Relaxed structures from a DFT study of interstitial Mo in Ga2O3 (R-3c)

They can include metastable forms and reference structures, such as a clean host or a free molecule. Learned potentials proposed many of the starting structures, and made any amorphous part.

A periodic cell (Ga32MoO48, charge +4, atomic moments summing to 1.9 μB), relaxed in r2SCAN:
81
Lattice="-4.9855 -8.6352 0 -9.971 0 0 -4.9855 -2.8784 -8.9624" pbc="T T T"
Ga -14.966 -8.648 -8.597
Ga -9.959 -8.641 -8.593
Ga -12.477 -4.305 -8.592
O -13.94 -10.095 -7.784
O -8.97 -10.053 -7.798
O -16.683 -8.801 -7.797
O -11.714 -8.792 -7.802
O -14.216 -7.052 -7.807
O -9.224 -7.03 -7.789
O -11.464 -5.753 -7.8
O -6.642 -5.693 -7.806
O -14.243 -4.469 -7.767
O -9.086 -4.357 -7.807
O -6.714 -2.914 -7.795
O -11.749 -2.745 -7.791
Ga -7.49 -7.283 -7.021
Ga -12.467 -7.202 -6.967
Ga -10.043 -2.84 -7.024
Ga -4.919 -2.838 -7.012
Ga -7.493 -4.337 -6.712
Ga -17.452 -10.086 -6.383
Ga -12.456 -9.991 -6.368
Ga -14.884 -5.812 -6.373
Ga -10.056 -5.809 -6.368
O -10.725 -10.252 -5.587
O -15.682 -10.22 -5.582
O -13.232 -8.481 -5.567
O -8.247 -8.499 -5.581
O -15.97 -7.187 -5.601
O -10.98 -7.231 -5.565
O -13.19 -5.896 -5.564
O -8.27 -5.796 -5.581
O -10.682 -4.171 -5.584
O -13.469 -2.902 -5.566
O -5.869 -4.279 -5.542
O -8.303 -2.935 -5.549
Ga -14.942 -8.62 -4.757
Ga -9.999 -8.643 -4.751
Ga -12.454 -4.34 -4.754
Ga -7.492 -7.305 -4.175
Mo -7.477 -4.354 -4.231
Ga -10.036 -2.832 -4.159
Ga -12.466 -7.198 -4.121
Ga -4.923 -2.847 -4.131
O -6.452 -8.666 -3.385
O -9.216 -7.279 -3.36
O -4.044 -4.351 -3.355
O -11.741 -3.04 -3.378
O -9.174 -1.332 -3.361
O -4.231 -1.26 -3.373
O -11.473 -8.633 -3.322
O -14.206 -7.333 -3.322
O -11.71 -5.62 -3.323
O -6.716 -5.781 -3.233
O -9.073 -4.234 -3.154
O -6.595 -2.95 -3.143
Ga -2.489 -1.446 -2.716
Ga -10.023 -5.794 -2.442
Ga -4.927 -5.789 -2.431
Ga -7.475 -1.381 -2.45
Ga -14.938 -8.633 -1.934
Ga -9.983 -8.629 -1.93
Ga -12.464 -4.338 -1.932
Ga -7.483 -4.278 -1.514
O -8.2 -8.7 -1.207
O -3.319 -2.755 -1.205
O -10.916 -1.498 -1.204
O -13.225 -8.771 -1.072
O -10.715 -7.072 -1.067
O -13.444 -5.748 -1.064
O -5.736 -7.111 -1.038
O -8.484 -5.756 -1.043
O -5.72 -4.484 -1.032
O -10.763 -4.44 -1.035
O -8.236 -2.691 -1.012
O -5.933 -1.408 -1.02
Ga -12.463 -7.199 -0.273
Ga -7.481 -7.187 -0.264
Ga -9.978 -2.879 -0.255
Ga -4.992 -2.886 -0.264
Ga -2.497 -1.435 -0.136

A periodic cell (Ga32MoO48, charge +2, atomic moments summing to 1.9 μB), relaxed in r2SCAN:
81
Lattice="-4.9855 -8.6352 0 -9.971 0 0 -4.9855 -2.8784 -8.9624" pbc="T T T"
Ga -9.99 -8.656 -8.682
Ga -12.49 -4.304 -8.682
Ga -7.471 -4.314 -8.68
Ga -14.968 -8.632 -8.453
O -9.176 -7.071 -7.918
O -11.527 -5.8 -7.918
O -9.246 -4.397 -7.917
O -13.965 -10.077 -7.818
O -9.003 -10.072 -7.844
O -16.718 -8.784 -7.815
O -11.705 -8.755 -7.818
O -14.222 -7.041 -7.814
O -6.524 -5.75 -7.82
O -14.21 -4.446 -7.844
O -11.72 -2.765 -7.817
O -6.737 -2.75 -7.843
Ga -12.495 -7.207 -7.006
Ga -7.473 -7.21 -7.007
Ga -9.982 -2.856 -7.007
Ga -4.997 -2.878 -7.031
Ga -9.983 -5.755 -6.827
Ga -17.469 -10.084 -6.422
Ga -12.464 -10.079 -6.423
Ga -14.971 -5.746 -6.423
O -15.722 -10.195 -5.606
O -10.748 -10.241 -5.602
O -13.244 -8.515 -5.606
O -8.232 -8.503 -5.618
O -10.954 -7.271 -5.561
O -15.938 -7.204 -5.605
O -13.232 -5.905 -5.619
O -8.186 -5.844 -5.567
O -10.808 -4.163 -5.563
O -5.719 -4.182 -5.601
O -13.48 -2.853 -5.601
O -8.483 -2.871 -5.619
Ga -9.946 -8.741 -4.785
Ga -14.968 -8.636 -4.776
Ga -12.583 -4.298 -4.786
Ga -7.416 -4.236 -4.785
Mo -9.982 -5.759 -4.44
Ga -12.553 -7.275 -4.175
Ga -7.381 -7.226 -4.175
Ga -4.997 -2.879 -4.181
Ga -10.009 -2.772 -4.174
O -6.483 -8.669 -3.359
O -9.144 -7.392 -3.401
O -14.252 -7.331 -3.359
O -11.817 -5.663 -3.401
O -4.034 -4.31 -3.353
O -8.983 -4.216 -3.406
O -6.717 -2.994 -3.352
O -9.212 -1.27 -3.357
O -4.239 -1.329 -3.352
O -11.481 -8.638 -3.347
O -6.739 -5.614 -3.348
O -11.725 -3.018 -3.347
Ga -5 -5.766 -2.536
Ga -7.496 -1.432 -2.535
Ga -2.495 -1.44 -2.536
Ga -9.984 -5.766 -2.098
Ga -9.979 -8.664 -1.953
Ga -12.496 -4.312 -1.955
Ga -7.472 -4.304 -1.956
Ga -14.97 -8.637 -1.928
O -13.229 -8.766 -1.116
O -8.245 -8.756 -1.135
O -5.759 -7.069 -1.116
O -13.446 -5.767 -1.134
O -5.747 -4.472 -1.142
O -8.261 -2.758 -1.136
O -3.247 -2.737 -1.141
O -10.964 -1.444 -1.115
O -6 -1.439 -1.139
O -10.72 -7.13 -1.031
O -8.434 -5.713 -1.031
O -10.796 -4.444 -1.029
Ga -4.998 -2.883 -0.488
Ga -12.498 -7.205 -0.274
Ga -7.476 -7.215 -0.277
Ga -9.979 -2.857 -0.276

A periodic cell (Ga32MoO48), relaxed in r2SCAN:
81
Lattice="-4.9855 -8.6352 0 -9.971 0 0 -4.9855 -2.8784 -8.9624" pbc="T T T"
Ga -9.983 -8.658 -8.697
Ga -12.487 -4.306 -8.693
Ga -7.484 -4.319 -8.663
Ga -14.955 -8.644 -8.475
O -11.56 -5.816 -7.958
O -8.998 -10.08 -7.859
O -9.196 -7.081 -7.92
O -14.205 -4.446 -7.854
O -9.248 -4.415 -7.892
O -6.72 -2.751 -7.86
O -13.962 -10.092 -7.829
O -16.712 -8.769 -7.835
O -11.709 -8.773 -7.849
O -14.211 -7.054 -7.833
O -6.509 -5.75 -7.823
O -11.711 -2.776 -7.798
Ga -12.487 -7.228 -6.996
Ga -7.489 -7.198 -7.003
Ga -9.956 -2.872 -6.963
Ga -4.984 -2.883 -7.032
Ga -10.066 -5.788 -6.784
Ga -17.426 -10.093 -6.426
Ga -12.434 -10.068 -6.433
Ga -14.957 -5.752 -6.429
O -8.2 -8.526 -5.659
O -13.207 -5.896 -5.669
O -10.71 -10.25 -5.615
O -15.697 -10.134 -5.611
O -13.242 -8.534 -5.618
O -11.016 -7.426 -5.568
O -15.888 -7.208 -5.608
O -8.093 -5.876 -5.569
O -5.704 -4.185 -5.615
O -13.451 -2.864 -5.611
O -8.425 -2.845 -5.638
O -10.738 -3.993 -5.473
Ga -9.887 -8.732 -4.793
Ga -14.924 -8.623 -4.765
Ga -12.531 -4.305 -4.805
Ga -7.42 -4.235 -4.8
Mo -9.903 -5.768 -4.449
Ga -12.453 -7.246 -4.181
Ga -7.341 -7.203 -4.187
Ga -4.987 -2.879 -4.194
Ga -10.004 -2.781 -4.141
O -11.941 -5.555 -3.451
O -9.057 -7.48 -3.436
O -14.191 -7.328 -3.361
O -8.874 -4.196 -3.432
O -4.218 -1.351 -3.351
O -6.443 -8.654 -3.346
O -11.465 -8.641 -3.308
O -6.693 -5.619 -3.338
O -4.069 -4.28 -3.344
O -11.716 -2.966 -3.295
O -6.679 -2.974 -3.347
O -9.189 -1.272 -3.343
Ga -4.968 -5.762 -2.546
Ga -7.471 -1.444 -2.532
Ga -2.489 -1.408 -2.523
Ga -10.094 -5.783 -2.148
Ga -9.966 -8.647 -1.98
Ga -12.504 -4.284 -1.976
Ga -7.495 -4.329 -1.977
Ga -14.951 -8.637 -1.932
O -13.224 -8.767 -1.103
O -8.239 -8.762 -1.132
O -5.748 -7.074 -1.122
O -13.444 -5.763 -1.134
O -8.471 -5.738 -1.058
O -5.762 -4.474 -1.138
O -8.262 -2.758 -1.143
O -3.254 -2.733 -1.114
O -10.955 -1.429 -1.096
O -5.981 -1.43 -1.126
O -10.738 -7.159 -1.007
O -10.818 -4.434 -1.02
Ga -5.005 -2.89 -0.469
Ga -12.496 -7.205 -0.261
Ga -7.479 -7.207 -0.293
Ga -9.983 -2.864 -0.28

A periodic cell (Ga32MoO48, atomic moments summing to 1.8 μB), relaxed in r2SCAN:
81
Lattice="-4.9855 -8.6352 0 -9.971 0 0 -4.9855 -2.8784 -8.9624" pbc="T T T"
Ga -9.977 -8.659 -8.685
Ga -12.478 -4.301 -8.684
Ga -7.456 -4.314 -8.685
Ga -14.957 -8.633 -8.449
O -9.164 -7.075 -7.931
O -11.523 -5.801 -7.928
O -9.231 -4.392 -7.926
O -13.95 -10.083 -7.819
O -8.995 -10.077 -7.844
O -16.713 -8.782 -7.813
O -11.689 -8.759 -7.816
O -14.207 -7.039 -7.809
O -6.507 -5.746 -7.823
O -14.195 -4.444 -7.841
O -11.714 -2.763 -7.815
O -6.72 -2.751 -7.846
Ga -12.478 -7.209 -7.007
Ga -7.462 -7.203 -7.011
Ga -9.971 -2.859 -7.009
Ga -4.984 -2.88 -7.031
Ga -9.973 -5.757 -6.843
Ga -17.458 -10.082 -6.423
Ga -12.452 -10.081 -6.427
Ga -14.956 -5.748 -6.424
O -15.71 -10.187 -5.609
O -10.735 -10.247 -5.604
O -13.232 -8.519 -5.608
O -8.222 -8.504 -5.619
O -10.949 -7.286 -5.558
O -15.918 -7.202 -5.604
O -13.217 -5.904 -5.616
O -8.149 -5.851 -5.566
O -5.705 -4.184 -5.602
O -10.796 -4.141 -5.561
O -13.465 -2.854 -5.597
O -8.464 -2.867 -5.617
Ga -9.935 -8.745 -4.787
Ga -14.955 -8.633 -4.781
Ga -12.566 -4.299 -4.783
Ga -7.405 -4.236 -4.788
Mo -9.969 -5.758 -4.453
Ga -12.54 -7.277 -4.175
Ga -7.374 -7.222 -4.179
Ga -4.984 -2.883 -4.183
Ga -10.002 -2.768 -4.177
O -6.474 -8.667 -3.366
O -11.476 -8.644 -3.351
O -9.136 -7.401 -3.407
O -14.24 -7.331 -3.362
O -11.816 -5.659 -3.402
O -6.726 -5.614 -3.351
O -4.028 -4.313 -3.358
O -8.972 -4.21 -3.412
O -6.704 -2.993 -3.355
O -9.202 -1.266 -3.36
O -4.228 -1.335 -3.354
O -11.715 -3.015 -3.349
Ga -4.989 -5.767 -2.539
Ga -7.485 -1.433 -2.536
Ga -2.481 -1.439 -2.539
Ga -9.971 -5.761 -2.098
Ga -9.965 -8.66 -1.956
Ga -12.484 -4.315 -1.953
Ga -7.463 -4.304 -1.958
Ga -14.957 -8.637 -1.932
O -5.735 -4.476 -1.152
O -13.22 -8.765 -1.118
O -8.225 -8.757 -1.144
O -5.747 -7.072 -1.123
O -13.438 -5.771 -1.135
O -8.251 -2.755 -1.144
O -3.23 -2.736 -1.148
O -10.946 -1.441 -1.119
O -5.989 -1.433 -1.143
O -10.71 -7.131 -1.03
O -8.415 -5.712 -1.029
O -10.783 -4.439 -1.025
Ga -4.984 -2.884 -0.502
Ga -12.487 -7.204 -0.276
Ga -7.462 -7.216 -0.28
Ga -9.964 -2.856 -0.277

A periodic cell (Ga32MoO48, charge +6), relaxed in r2SCAN:
81
Lattice="-4.9855 -8.6352 0 -9.971 0 0 -4.9855 -2.8784 -8.9624" pbc="T T T"
Ga -14.941 -8.693 -8.611
Ga -9.918 -8.612 -8.612
Ga -12.499 -4.298 -8.61
O -11.73 -8.674 -7.898
O -14.088 -7.088 -7.903
O -11.533 -5.835 -7.898
O -13.903 -10.132 -7.775
O -8.949 -10.029 -7.835
O -16.652 -8.817 -7.835
O -9.19 -6.991 -7.776
O -6.614 -5.684 -7.792
O -14.264 -4.479 -7.776
O -9.071 -4.377 -7.789
O -6.713 -2.9 -7.791
O -11.755 -2.752 -7.834
Ga -7.436 -7.3 -7.086
Ga -10.063 -2.861 -7.084
Ga -4.902 -2.807 -7.083
Ga -12.451 -7.201 -6.782
Ga -7.465 -4.32 -6.657
Ga -17.436 -10.078 -6.42
Ga -12.464 -10.028 -6.378
Ga -14.893 -5.771 -6.377
Ga -9.994 -5.8 -6.378
O -15.949 -7.189 -5.65
O -15.661 -10.205 -5.634
O -10.711 -10.236 -5.648
O -8.247 -8.478 -5.636
O -10.692 -4.178 -5.647
O -13.447 -2.919 -5.634
O -13.195 -8.512 -5.541
O -10.946 -7.19 -5.54
O -13.212 -5.903 -5.542
O -8.221 -5.678 -5.469
O -5.912 -4.296 -5.476
O -8.263 -2.99 -5.47
Ga -14.929 -8.606 -4.77
Ga -9.994 -8.643 -4.769
Ga -12.431 -4.351 -4.77
Ga -7.503 -7.337 -4.243
Ga -10.059 -2.782 -4.24
Ga -4.835 -2.843 -4.24
Ga -12.45 -7.199 -4.035
Mo -7.467 -4.319 -4.033
O -6.449 -8.655 -3.418
O -9.191 -7.283 -3.372
O -4.036 -4.334 -3.372
O -11.728 -3.034 -3.416
O -9.172 -1.341 -3.371
O -4.218 -1.272 -3.416
O -11.467 -8.665 -3.322
O -14.211 -7.317 -3.321
O -6.706 -5.755 -3.304
O -11.676 -5.614 -3.321
O -9.083 -4.257 -3.292
O -6.603 -2.945 -3.301
Ga -2.477 -1.443 -2.72
Ga -9.992 -5.824 -2.416
Ga -4.907 -5.755 -2.417
Ga -7.506 -1.382 -2.416
Ga -9.977 -8.657 -1.954
Ga -14.951 -8.612 -1.954
Ga -12.429 -4.333 -1.953
O -8.205 -8.74 -1.22
O -3.278 -2.758 -1.219
O -10.923 -1.474 -1.22
O -13.244 -8.775 -1.075
O -10.696 -7.101 -1.077
O -5.738 -7.084 -1.064
O -8.465 -5.788 -1.064
O -13.422 -5.73 -1.076
O -5.708 -4.457 -1.064
O -10.724 -4.443 -1.064
O -8.236 -2.727 -1.064
O -5.941 -1.441 -1.063
Ga -7.474 -4.323 -0.496
Ga -12.454 -7.201 -0.311
Ga -7.476 -7.241 -0.31
Ga -9.991 -2.856 -0.311
Ga -4.942 -2.873 -0.313
Ga -2.484 -1.448 -0.115

A periodic cell (Ga32MoO48, charge +1, atomic moments summing to 1 μB), relaxed in r2SCAN:
81
Lattice="-4.9855 -8.6352 0 -9.971 0 0 -4.9855 -2.8784 -8.9624" pbc="T T T"
Ga -9.989 -8.658 -8.682
Ga -12.49 -4.303 -8.681
Ga -7.471 -4.314 -8.682
Ga -14.968 -8.632 -8.452
O -9.178 -7.072 -7.923
O -11.529 -5.8 -7.918
O -9.246 -4.396 -7.919
O -13.963 -10.08 -7.818
O -9.005 -10.075 -7.841
O -16.721 -8.783 -7.814
O -11.703 -8.757 -7.816
O -14.22 -7.04 -7.811
O -6.521 -5.747 -7.822
O -14.208 -4.445 -7.841
O -11.722 -2.765 -7.814
O -6.735 -2.751 -7.845
Ga -12.492 -7.208 -7.005
Ga -7.473 -7.206 -7.009
Ga -9.981 -2.857 -7.005
Ga -4.997 -2.88 -7.029
Ga -9.981 -5.756 -6.827
Ga -17.469 -10.083 -6.421
Ga -12.464 -10.079 -6.424
Ga -14.969 -5.747 -6.423
O -15.722 -10.188 -5.606
O -10.747 -10.246 -5.602
O -13.244 -8.516 -5.606
O -8.232 -8.504 -5.618
O -10.956 -7.281 -5.558
O -15.934 -7.201 -5.605
O -13.229 -5.904 -5.617
O -8.173 -5.849 -5.57
O -5.719 -4.185 -5.6
O -10.803 -4.15 -5.559
O -13.478 -2.856 -5.597
O -8.477 -2.868 -5.618
Ga -9.945 -8.746 -4.785
Ga -14.969 -8.631 -4.778
Ga -12.576 -4.3 -4.782
Ga -7.419 -4.237 -4.786
Mo -9.981 -5.76 -4.446
Ga -12.551 -7.274 -4.175
Ga -7.386 -7.223 -4.178
Ga -4.998 -2.884 -4.18
Ga -10.01 -2.768 -4.175
O -6.486 -8.667 -3.361
O -9.149 -7.402 -3.407
O -14.252 -7.329 -3.36
O -11.827 -5.658 -3.399
O -4.039 -4.313 -3.354
O -8.983 -4.211 -3.41
O -6.718 -2.994 -3.351
O -9.214 -1.266 -3.357
O -4.241 -1.335 -3.351
O -11.486 -8.641 -3.347
O -6.741 -5.614 -3.349
O -11.726 -3.017 -3.346
Ga -5.003 -5.766 -2.536
Ga -7.497 -1.431 -2.534
Ga -2.495 -1.441 -2.537
Ga -9.986 -5.761 -2.095
Ga -9.978 -8.661 -1.955
Ga -12.497 -4.315 -1.952
Ga -7.476 -4.303 -1.957
Ga -14.969 -8.636 -1.93
O -13.231 -8.765 -1.114
O -8.242 -8.757 -1.139
O -5.76 -7.07 -1.119
O -13.45 -5.77 -1.131
O -5.749 -4.473 -1.146
O -8.262 -2.756 -1.139
O -3.245 -2.738 -1.142
O -10.962 -1.442 -1.117
O -6 -1.435 -1.139
O -10.72 -7.13 -1.029
O -8.43 -5.712 -1.03
O -10.797 -4.441 -1.024
Ga -4.998 -2.883 -0.491
Ga -12.497 -7.204 -0.273
Ga -7.476 -7.216 -0.277
Ga -9.978 -2.856 -0.276

A periodic cell (Ga32MoO48, charge +3, atomic moments summing to 2.8 μB), relaxed in r2SCAN:
81
Lattice="-4.9855 -8.6352 0 -9.971 0 0 -4.9855 -2.8784 -8.9624" pbc="T T T"
Ga -14.971 -8.643 -8.601
Ga -9.963 -8.649 -8.601
Ga -12.462 -4.309 -8.6
O -13.952 -10.085 -7.796
O -8.973 -10.06 -7.789
O -16.687 -8.793 -7.788
O -11.715 -8.793 -7.794
O -14.22 -7.05 -7.795
O -9.225 -7.044 -7.795
O -11.457 -5.753 -7.794
O -6.64 -5.69 -7.814
O -14.22 -4.47 -7.795
O -9.081 -4.363 -7.812
O -6.715 -2.908 -7.813
O -11.736 -2.744 -7.787
Ga -7.495 -7.271 -7
Ga -12.464 -7.2 -6.975
Ga -4.92 -2.86 -7.001
Ga -10.027 -2.835 -7
Ga -7.477 -4.32 -6.722
Ga -17.452 -10.079 -6.376
Ga -12.467 -9.982 -6.372
Ga -14.874 -5.81 -6.371
Ga -10.052 -5.81 -6.369
O -15.698 -10.214 -5.564
O -10.736 -10.249 -5.584
O -13.24 -8.472 -5.565
O -8.24 -8.496 -5.563
O -15.967 -7.174 -5.583
O -10.977 -7.235 -5.564
O -13.177 -5.896 -5.565
O -8.27 -5.821 -5.609
O -5.786 -4.263 -5.611
O -10.69 -4.182 -5.582
O -13.458 -2.895 -5.563
O -8.38 -2.885 -5.608
Ga -14.953 -8.621 -4.75
Ga -12.45 -4.336 -4.75
Ga -9.991 -8.645 -4.75
Mo -7.477 -4.321 -4.295
Ga -12.465 -7.199 -4.121
Ga -7.483 -7.25 -4.138
Ga -10.011 -2.852 -4.136
Ga -4.938 -2.861 -4.137
O -6.456 -8.653 -3.374
O -9.224 -7.284 -3.355
O -4.037 -4.352 -3.355
O -11.74 -3.038 -3.374
O -9.174 -1.323 -3.353
O -4.237 -1.269 -3.374
O -11.476 -8.635 -3.32
O -14.201 -7.337 -3.317
O -11.715 -5.624 -3.318
O -6.733 -5.778 -3.131
O -9.111 -4.236 -3.13
O -6.588 -2.946 -3.132
Ga -2.491 -1.442 -2.728
Ga -10.015 -5.778 -2.448
Ga -4.948 -5.789 -2.448
Ga -7.471 -1.396 -2.449
Ga -14.934 -8.635 -1.928
Ga -9.987 -8.622 -1.93
Ga -12.47 -4.343 -1.929
Ga -7.479 -4.322 -1.625
O -8.202 -8.705 -1.209
O -3.326 -2.761 -1.209
O -10.912 -1.506 -1.207
O -13.219 -8.775 -1.07
O -10.727 -7.07 -1.071
O -13.449 -5.76 -1.069
O -5.73 -7.129 -1.013
O -8.501 -5.756 -1.018
O -5.727 -4.491 -1.02
O -10.78 -4.436 -1.014
O -8.208 -2.721 -1.019
O -5.925 -1.404 -1.012
Ga -12.465 -7.201 -0.264
Ga -7.488 -7.185 -0.267
Ga -9.951 -2.885 -0.267
Ga -4.999 -2.899 -0.267
Ga -2.496 -1.447 -0.141

A periodic cell (Ga32MoO48, charge +5, atomic moments summing to 0.9 μB), relaxed in r2SCAN:
81
Lattice="-4.9855 -8.6352 0 -9.971 0 0 -4.9855 -2.8784 -8.9624" pbc="T T T"
Ga -14.955 -8.683 -8.614
Ga -9.917 -8.623 -8.617
Ga -12.489 -4.289 -8.619
O -11.736 -8.672 -7.905
O -14.097 -7.081 -7.909
O -11.532 -5.83 -7.899
O -13.912 -10.114 -7.792
O -8.952 -10.04 -7.831
O -16.667 -8.805 -7.834
O -9.196 -7.003 -7.784
O -6.614 -5.676 -7.788
O -14.256 -4.471 -7.78
O -9.072 -4.38 -7.789
O -6.722 -2.899 -7.788
O -11.746 -2.744 -7.824
Ga -7.448 -7.286 -7.055
Ga -10.046 -2.851 -7.066
Ga -4.915 -2.812 -7.06
Ga -12.458 -7.192 -6.8
Ga -7.487 -4.314 -6.628
Ga -17.446 -10.079 -6.415
Ga -12.468 -10.017 -6.378
Ga -14.901 -5.762 -6.376
Ga -10.001 -5.807 -6.381
O -10.712 -10.216 -5.66
O -15.928 -7.198 -5.664
O -10.705 -4.183 -5.655
O -15.672 -10.197 -5.63
O -8.236 -8.485 -5.617
O -13.462 -2.912 -5.616
O -13.199 -8.499 -5.547
O -10.951 -7.196 -5.544
O -13.214 -5.896 -5.548
O -8.225 -5.756 -5.509
O -5.909 -4.282 -5.492
O -8.307 -2.931 -5.51
Ga -14.929 -8.603 -4.766
Ga -9.984 -8.643 -4.764
Ga -12.44 -4.342 -4.767
Ga -7.482 -7.308 -4.219
Ga -10.054 -2.777 -4.241
Ga -4.876 -2.848 -4.205
Ga -12.447 -7.203 -4.041
Mo -7.504 -4.336 -4.045
O -6.443 -8.659 -3.41
O -9.193 -7.288 -3.365
O -4.016 -4.339 -3.369
O -11.723 -3.031 -3.414
O -9.166 -1.337 -3.369
O -4.214 -1.27 -3.407
O -11.462 -8.663 -3.323
O -14.2 -7.325 -3.32
O -6.659 -5.794 -3.303
O -11.677 -5.618 -3.325
O -9.132 -4.26 -3.32
O -6.545 -2.94 -3.253
Ga -2.476 -1.443 -2.716
Ga -7.472 -1.431 -2.45
Ga -9.991 -5.816 -2.425
Ga -4.931 -5.759 -2.438
Ga -9.977 -8.653 -1.952
Ga -14.928 -8.62 -1.953
Ga -12.44 -4.341 -1.955
O -8.202 -8.741 -1.214
O -3.271 -2.757 -1.214
O -10.916 -1.476 -1.216
O -13.219 -8.785 -1.087
O -10.699 -7.094 -1.078
O -8.467 -5.788 -1.073
O -13.427 -5.743 -1.084
O -5.691 -4.463 -1.055
O -10.732 -4.441 -1.062
O -8.237 -2.727 -1.064
O -5.728 -7.106 -1.042
O -5.929 -1.428 -1.039
Ga -7.463 -4.325 -0.551
Ga -12.455 -7.204 -0.308
Ga -7.475 -7.24 -0.308
Ga -9.988 -2.858 -0.304
Ga -4.936 -2.871 -0.31
Ga -2.474 -1.446 -0.1

A periodic cell (Ga32MoO48, charge +4, atomic moments summing to 1.9 μB), relaxed in r2SCAN:
81
Lattice="-4.9855 -8.6352 0 -9.971 0 0 -4.9855 -2.8784 -8.9624" pbc="T T T"
Ga -12.466 -10.021 -8.782
Ga -14.973 -8.584 -8.655
Ga -7.484 -4.263 -8.668
Ga -9.953 -8.571 -8.643
Ga -12.462 -4.213 -8.621
O -9.017 -10.04 -7.889
O -16.717 -8.721 -7.904
O -14.179 -7.018 -7.888
O -9.24 -6.965 -7.906
O -11.498 -5.691 -7.872
O -6.479 -5.688 -7.892
O -14.209 -4.387 -7.863
O -9.228 -4.342 -7.884
O -11.704 -2.656 -7.848
O -14.018 -9.957 -7.703
O -11.636 -8.692 -7.722
O -6.755 -2.755 -7.712
Ga -7.488 -7.131 -7.254
Ga -12.467 -7.108 -7.006
Ga -9.997 -2.816 -6.998
Ga -4.968 -2.828 -7.001
Ga -17.457 -10.023 -6.455
Ga -14.935 -5.692 -6.457
Ga -10.005 -5.676 -6.461
Ga -12.466 -9.996 -6.191
O -8.313 -8.44 -5.737
O -15.912 -7.174 -5.713
O -8.216 -5.761 -5.733
O -10.71 -10.164 -5.559
O -15.756 -10.118 -5.562
O -13.21 -8.409 -5.55
O -10.927 -7.102 -5.575
O -13.226 -5.826 -5.608
O -5.726 -4.161 -5.57
O -10.728 -4.118 -5.608
O -13.452 -2.805 -5.603
O -8.507 -2.799 -5.555
Ga -7.478 -4.221 -4.9
Ga -14.953 -8.566 -4.792
Ga -9.987 -8.575 -4.798
Ga -12.47 -4.25 -4.806
Ga -7.498 -7.131 -4.645
Ga -12.477 -7.115 -4.202
Ga -9.994 -2.81 -4.198
Ga -4.96 -2.793 -4.185
O -11.44 -8.521 -3.366
O -6.645 -8.502 -3.372
O -9.074 -7.168 -3.365
O -11.769 -5.557 -3.367
O -8.977 -4.314 -3.375
O -4.008 -4.221 -3.354
O -11.695 -2.98 -3.362
O -6.743 -2.89 -3.412
O -9.248 -1.235 -3.352
O -14.228 -7.301 -3.344
O -6.719 -5.702 -3.334
O -4.231 -1.199 -3.336
Ga -10.087 -5.698 -2.57
Ga -4.881 -5.693 -2.583
Ga -2.495 -1.462 -2.573
Ga -7.478 -1.291 -2.579
Ga -7.487 -7.179 -2.224
Mo -7.492 -4.18 -1.976
Ga -14.901 -8.624 -1.91
Ga -10.036 -8.628 -1.907
Ga -12.472 -4.251 -1.944
O -10.709 -7.004 -1.152
O -8.307 -2.672 -1.164
O -13.187 -8.713 -1.126
O -8.252 -8.574 -1.103
O -5.872 -7.096 -1.123
O -8.345 -5.833 -1.062
O -13.483 -5.708 -1.134
O -10.704 -4.415 -1.141
O -5.739 -4.424 -1.131
O -3.253 -2.661 -1.133
O -10.993 -1.364 -1.147
O -6.016 -1.416 -1.133
Ga -12.462 -7.132 -0.318
Ga -10.016 -2.813 -0.287
Ga -4.983 -2.792 -0.297

A periodic cell (Ga32MoO48, charge +3, atomic moments summing to 2.8 μB), relaxed in r2SCAN:
81
Lattice="-4.9855 -8.6352 0 -9.971 0 0 -4.9855 -2.8784 -8.9624" pbc="T T T"
Ga -14.914 -8.695 -8.662
Ga -12.401 -4.34 -8.672
Ga -7.455 -4.347 -8.667
Ga -9.914 -8.677 -8.395
O -14.085 -7.107 -7.933
O -6.489 -5.844 -7.932
O -14.181 -4.423 -7.932
O -13.934 -10.125 -7.837
O -8.912 -10.118 -7.759
O -11.672 -8.856 -7.776
O -16.612 -8.784 -7.769
O -9.178 -7.071 -7.774
O -11.475 -5.772 -7.772
O -9.169 -4.493 -7.811
O -11.678 -2.784 -7.816
O -6.685 -2.833 -7.774
Ga -12.395 -7.272 -7.069
Ga -7.445 -7.233 -6.997
Ga -9.938 -2.92 -7.018
Ga -4.94 -2.906 -6.995
Ga -14.909 -5.796 -6.85
Ga -17.409 -10.123 -6.393
Ga -12.434 -10.147 -6.408
Ga -9.909 -5.782 -6.395
O -15.696 -10.291 -5.583
O -10.685 -10.286 -5.572
O -13.234 -8.57 -5.632
O -8.155 -8.527 -5.568
O -10.869 -7.274 -5.637
O -15.75 -7.156 -5.575
O -8.157 -5.942 -5.55
O -13.328 -5.803 -5.552
O -5.722 -4.383 -5.582
O -10.659 -4.234 -5.571
O -8.447 -2.9 -5.577
O -13.441 -2.928 -5.548
Ga -14.955 -8.765 -4.794
Ga -12.353 -4.27 -4.754
Ga -7.512 -4.314 -4.775
Ga -9.9 -8.705 -4.748
Ga -4.995 -5.769 -4.428
Mo -12.399 -7.242 -4.214
Ga -9.928 -2.91 -4.155
Ga -7.518 -7.261 -4.121
Ga -4.951 -2.835 -4.119
O -6.443 -8.65 -3.37
O -6.685 -3.082 -3.36
O -9.178 -1.298 -3.355
O -11.371 -8.763 -3.327
O -9.216 -7.355 -3.337
O -14.255 -7.18 -3.263
O -6.591 -5.731 -3.318
O -11.669 -5.545 -3.306
O -8.925 -4.352 -3.339
O -4.118 -4.413 -3.318
O -11.68 -3.022 -3.338
O -4.155 -1.326 -3.339
Ga -9.928 -5.786 -2.509
Ga -7.43 -1.482 -2.524
Ga -2.45 -1.454 -2.522
Ga -4.952 -5.782 -2.027
Ga -14.925 -8.663 -1.918
Ga -9.935 -8.676 -1.896
Ga -12.39 -4.338 -1.89
Ga -7.448 -4.338 -1.916
O -8.178 -2.752 -1.15
O -13.175 -8.765 -1.14
O -8.188 -8.807 -1.104
O -10.69 -7.093 -1.102
O -8.389 -5.808 -1.129
O -10.654 -4.497 -1.117
O -3.234 -2.798 -1.127
O -10.938 -1.462 -1.146
O -5.925 -1.489 -1.083
O -5.68 -7.163 -0.951
O -13.362 -5.73 -0.956
O -5.778 -4.471 -0.961
Ga -9.927 -2.897 -0.495
Ga -7.461 -7.25 -0.255
Ga -12.4 -7.243 -0.253
Ga -4.939 -2.894 -0.246
